Relaxed structures: Sn2Si5

One point defect at a time was put into Sn2Si5: Si vacancy (site 2 of 5); Sn vacancy (next to 3 Si and 1 Sn). The perfect cell has 42 atoms. Its lattice was held, and the atoms relaxed.

Sn2Si5 (C2/m), relaxed in r2SCAN (our DFT code):
{"group": "C2/m", "cell": {"a": 17.72, "b": 4.072, "c": 9.99, "beta": 111.85}, "sites": [["Si", "4i", 0.0109, 0.5, 0.3905], ["Si", "4i", 0.0783, 0, 0.367], ["Si", "4i", 0.1536, 0.5, 0.0669], ["Si", "4i", 0.2157, 0, 0.7559], ["Si", "4i", 0.2182, 0, 0.5208], ["Sn", "4i", 0.0778, 0, 0.1071], ["Sn", "4i", 0.1387, 0.5, 0.7978]]}

Sn2Si5 (C2/m), relaxed in PBEsol (our DFT code):
{"group": "C2/m", "cell": {"a": 17.657, "b": 4.062, "c": 9.957, "beta": 111.85}, "sites": [["Si", "4i", 0.0113, 0.5, 0.3908], ["Si", "4i", 0.0785, 0, 0.3677], ["Si", "4i", 0.1537, 0.5, 0.0665], ["Si", "4i", 0.2154, 0, 0.7557], ["Si", "4i", 0.2185, 0, 0.5208], ["Sn", "4i", 0.0778, 0, 0.1074], ["Sn", "4i", 0.1382, 0.5, 0.7972]]}

Sn2Si5 (C2/m), relaxed in LDA (CP2K):
{"group": "C2/m", "cell": {"a": 17.467, "b": 4.02, "c": 9.847, "beta": 111.87}, "sites": [["Si", "4i", 0.0103, 0.5, 0.3895], ["Si", "4i", 0.0779, 0, 0.3655], ["Si", "4i", 0.1528, 0.5, 0.0659], ["Si", "4i", 0.2154, 0, 0.7566], ["Si", "4i", 0.2182, 0, 0.5206], ["Sn", "4i", 0.0775, 0, 0.106], ["Sn", "4i", 0.139, 0.5, 0.7978]]}

A neutral Si vacancy (site 2 of 5) in Sn2Si5 (C2/m), 42-atom cell, relaxed in r2SCAN (our DFT code):
41
Lattice="-3.7241 0 9.2697 -8.8598 -6.1079 -0.0061 8.8598 -6.1079 0.0061" pbc="T T T"
Si 2.444 -10.184 0.587
Si 2.444 -2.032 0.587
Sn -7.967 -6.108 0.928
Sn 1.323 -7.855 0.954
Sn 1.323 -4.361 0.954
Sn -3.409 -10.286 1.797
Sn -3.409 -1.93 1.797
Sn -3.206 -6.108 1.854
Si 3.543 -6.108 2.03
Si -4.775 -8.131 2.233
Si -4.775 -4.085 2.233
Si 0.005 -8.144 3.283
Si -8.905 -6.108 3.349
Si 0.005 -4.072 3.283
Si -1.348 -10.196 3.512
Si -1.348 -2.02 3.512
Si -1.235 -6.108 3.582
Si -5.702 -8.152 4.426
Si 3.086 -6.108 4.381
Si -5.702 -4.064 4.426
Si 1.83 -8.144 4.816
Si -6.975 -6.108 4.779
Si 1.83 -4.072 4.816
Si -2.494 -10.174 5.586
Si -2.463 -6.108 5.623
Si -2.494 -2.042 5.586
Si -3.772 -8.132 5.839
Si 5.064 -6.108 5.755
Si -3.772 -4.083 5.839
Si 0.925 -8.109 7.025
Si -7.846 -6.108 6.976
Si 0.925 -4.107 7.025
Sn -0.539 -10.194 7.36
Sn -0.539 -2.022 7.36
Sn -0.68 -6.108 7.587
Sn 4.088 -6.108 8.189
Sn -4.607 -8.117 8.324
Sn -4.607 -4.098 8.324
Si -6.22 -10.151 8.625
Si -6.167 -6.108 8.626
Si -6.22 -2.065 8.625

A neutral Si vacancy (site 2 of 5) in Sn2Si5 (C2/m), 42-atom cell, relaxed in PBEsol (our DFT code):
41
Lattice="-3.7113 0 9.2393 -8.8286 -6.0925 -0.0057 8.8286 -6.0925 0.0057" pbc="T T T"
Si 2.429 -10.153 0.582
Si 2.429 -2.032 0.582
Sn 1.335 -7.807 0.946
Sn -7.948 -6.093 0.923
Sn 1.335 -4.378 0.946
Sn -3.398 -10.275 1.795
Sn -3.398 -1.91 1.795
Sn -3.187 -6.093 1.864
Si 3.507 -6.093 1.985
Si -4.758 -8.116 2.228
Si -4.758 -4.069 2.228
Si 0.01 -8.126 3.263
Si -8.875 -6.093 3.345
Si 0.01 -4.059 3.263
Si -1.339 -10.168 3.496
Si -1.339 -2.017 3.496
Si -1.216 -6.093 3.583
Si 3.074 -6.093 4.344
Si -5.687 -8.135 4.415
Si -5.687 -4.05 4.415
Si 1.825 -8.12 4.799
Si -6.943 -6.093 4.762
Si 1.825 -4.065 4.799
Si -2.489 -10.145 5.565
Si -2.442 -6.093 5.624
Si -2.489 -2.04 5.565
Si 5.048 -6.093 5.714
Si -3.757 -8.108 5.817
Si -3.757 -4.077 5.817
Si 0.911 -8.075 7.002
Si -7.816 -6.093 6.955
Si 0.911 -4.11 7.002
Sn -0.54 -10.166 7.332
Sn -0.54 -2.019 7.332
Sn -0.698 -6.093 7.631
Sn 4.068 -6.093 8.144
Sn -4.583 -8.099 8.3
Sn -4.583 -4.086 8.3
Si -6.202 -10.122 8.598
Si -6.143 -6.093 8.609
Si -6.202 -2.063 8.598

A neutral Si vacancy (site 2 of 5) in Sn2Si5 (C2/m), 42-atom cell, relaxed in LDA (CP2K):
41
Lattice="-3.6727 0 9.1364 -8.7335 -6.0302 -0.0043 8.7335 -6.0302 0.0043" pbc="T T T"
Si 2.398 -10.052 0.568
Si 2.398 -2.009 0.568
Sn 1.295 -7.755 0.929
Sn -7.858 -6.03 0.905
Sn 1.295 -4.306 0.929
Sn -3.367 -10.16 1.77
Sn -3.161 -6.03 1.835
Sn -3.367 -1.9 1.77
Si 3.479 -6.03 1.961
Si -4.699 -8.03 2.196
Si -4.699 -4.031 2.196
Si 0.004 -8.044 3.219
Si 0.004 -4.016 3.219
Si -8.781 -6.03 3.29
Si -1.338 -10.067 3.451
Si -1.217 -6.03 3.53
Si -1.338 -1.993 3.451
Si 3.043 -6.03 4.301
Si -5.62 -8.051 4.365
Si -5.62 -4.01 4.365
Si 1.803 -8.039 4.745
Si -6.873 -6.03 4.708
Si 1.803 -4.022 4.745
Si -2.453 -10.044 5.515
Si -2.453 -2.017 5.515
Si -2.408 -6.03 5.568
Si 4.992 -6.03 5.675
Si -3.715 -8.026 5.769
Si -3.715 -4.034 5.769
Si 0.901 -8 6.932
Si -7.74 -6.03 6.883
Si 0.901 -4.06 6.932
Sn -0.526 -10.063 7.253
Sn -0.526 -1.997 7.253
Sn -0.669 -6.03 7.519
Sn 4.027 -6.03 8.075
Sn -4.542 -8.013 8.21
Sn -4.542 -4.048 8.21
Si -6.123 -10.021 8.51
Si -6.071 -6.03 8.515
Si -6.123 -2.04 8.51

A neutral Sn vacancy (next to 3 Si and 1 Sn) in Sn2Si5 (C2/m), 42-atom cell, relaxed in r2SCAN (our DFT code):
41
Lattice="-3.7241 0 9.2697 -8.8598 -6.1079 -0.0061 8.8598 -6.1079 0.0061" pbc="T T T"
Si 2.153 -9.916 0.578
Si 2.153 -6.372 0.578
Si 2.519 -2.036 0.652
Sn -7.877 -6.085 0.974
Sn 0.983 -4.095 0.98
Sn -3.261 -10.24 1.845
Sn -3.261 -6.047 1.845
Sn -3.279 -2.036 1.855
Si 3.93 -6.17 2.162
Si -4.93 -4.01 2.156
Si -4.707 -8.144 2.319
Si 0.05 -8.144 3.215
Si -8.843 -6.117 3.395
Si 0.016 -4.063 3.401
Si -1.241 -10.169 3.564
Si -1.241 -6.118 3.564
Si -1.284 -2.036 3.603
Si 3.185 -6.121 4.417
Si -5.675 -4.058 4.411
Si -5.619 -8.144 4.528
Si 1.869 -8.144 4.76
Si -6.931 -6.106 4.847
Si 1.929 -4.074 4.853
Si -2.415 -10.187 5.637
Si -2.415 -6.1 5.637
Si -2.457 -2.036 5.651
Si 5.115 -6.105 5.84
Si -3.745 -4.074 5.834
Si -3.668 -8.144 5.96
Si 0.942 -8.144 6.964
Si -7.745 -6.144 7.078
Si 1.115 -4.036 7.084
Sn -0.477 -2.036 7.413
Sn -0.512 -10.21 7.461
Sn -0.512 -6.078 7.461
Sn 4.147 -6.134 8.268
Sn -4.713 -4.045 8.262
Sn -4.183 -8.144 8.598
Si -6.257 -2.036 8.61
Si -6.023 -10.089 8.705
Si -6.023 -6.199 8.705

A neutral Sn vacancy (next to 3 Si and 1 Sn) in Sn2Si5 (C2/m), 42-atom cell, relaxed in PBEsol (our DFT code):
41
Lattice="-3.7113 0 9.2393 -8.8286 -6.0925 -0.0057 8.8286 -6.0925 0.0057" pbc="T T T"
Si 2.079 -9.509 0.669
Si 2.079 -6.738 0.669
Si 2.467 -2.031 0.66
Sn -7.777 -5.919 0.964
Sn 1.052 -4.235 0.969
Sn -3.257 -10.218 1.849
Sn -3.257 -6.029 1.849
Sn -3.236 -2.031 1.857
Si 3.909 -6.163 2.14
Si -4.919 -3.991 2.135
Si -4.713 -8.123 2.31
Si 0.14 -8.123 3.045
Si -8.798 -6.068 3.365
Si 0.03 -4.086 3.371
Si -1.212 -10.115 3.539
Si -1.212 -6.132 3.539
Si -1.234 -2.031 3.565
Si 3.192 -6.113 4.397
Si -5.637 -4.041 4.392
Si -5.629 -8.123 4.515
Si 1.861 -8.123 4.718
Si -6.916 -6.069 4.841
Si 1.912 -4.085 4.847
Si -2.39 -10.128 5.618
Si -2.39 -6.119 5.618
Si -2.429 -2.031 5.615
Si 5.126 -6.075 5.802
Si -3.702 -4.079 5.796
Si -3.692 -8.123 5.942
Si 0.967 -8.123 6.932
Si -7.765 -6.087 7.061
Si 1.063 -4.068 7.067
Sn -0.488 -2.031 7.401
Sn -0.557 -10.128 7.52
Sn -0.557 -6.119 7.52
Sn 4.176 -6.088 8.24
Sn -4.652 -4.066 8.234
Sn -4.272 -8.123 8.554
Si -6.181 -2.031 8.58
Si -6.047 -10.079 8.664
Si -6.047 -6.168 8.664

A neutral Sn vacancy (next to 3 Si and 1 Sn) in Sn2Si5 (C2/m), 42-atom cell, relaxed in LDA (CP2K):
41
Lattice="-3.6727 0 9.1364 -8.7335 -6.0302 -0.0043 8.7335 -6.0302 0.0043" pbc="T T T"
Si 2.073 -9.662 0.589
Si 2.073 -6.419 0.589
Si 2.465 -2.01 0.64
Sn -7.742 -5.964 0.951
Sn 0.992 -4.087 0.955
Sn -3.226 -10.115 1.828
Sn -3.226 -5.966 1.828
Sn -3.23 -2.01 1.825
Si 3.874 -6.099 2.121
Si -4.86 -3.951 2.116
Si -4.638 -8.04 2.288
Si 0.092 -8.04 3.034
Si -8.718 -6.03 3.328
Si 0.016 -4.02 3.333
Si -1.218 -10.026 3.494
Si -1.218 -6.055 3.494
Si -1.262 -2.01 3.535
Si 3.143 -6.049 4.354
Si -5.591 -4.001 4.35
Si -5.546 -8.04 4.475
Si 1.825 -8.04 4.667
Si -6.837 -6.021 4.78
Si 1.897 -4.03 4.784
Si -2.359 -10.05 5.565
Si -2.359 -6.031 5.565
Si -2.411 -2.01 5.575
Si 5.053 -6.021 5.763
Si -3.68 -4.029 5.758
Si -3.616 -8.04 5.899
Si 0.921 -8.04 6.857
Si -7.652 -6.057 6.988
Si 1.081 -3.994 6.992
Sn -0.467 -2.01 7.312
Sn -0.512 -10.064 7.385
Sn -0.512 -6.016 7.385
Sn 4.103 -6.05 8.159
Sn -4.631 -4 8.155
Sn -4.161 -8.04 8.491
Si -6.148 -2.01 8.484
Si -5.941 -9.972 8.595
Si -5.941 -6.109 8.595
